Relaxed structures: ZrPtGe

Hydrostatic pressure was applied to ZrPtGe. The atoms and the lattice relaxed at each pressure.

ZrPtGe (F-43m), at 2 GPa, relaxed in PBEsol (VASP):
{"group": "F-43m", "cell": {"a": 6.109}, "sites": [["Ge", "4b", 0, 0, 0.5], ["Pt", "4d", 0.25, 0.25, 0.75], ["Zr", "4a", 0, 0, 0]]}

ZrPtGe (F-43m), at 4 GPa, relaxed in PBEsol (VASP):
{"group": "F-43m", "cell": {"a": 6.085}, "sites": [["Ge", "4b", 0, 0, 0.5], ["Pt", "4d", 0.25, 0.25, 0.75], ["Zr", "4a", 0, 0, 0]]}
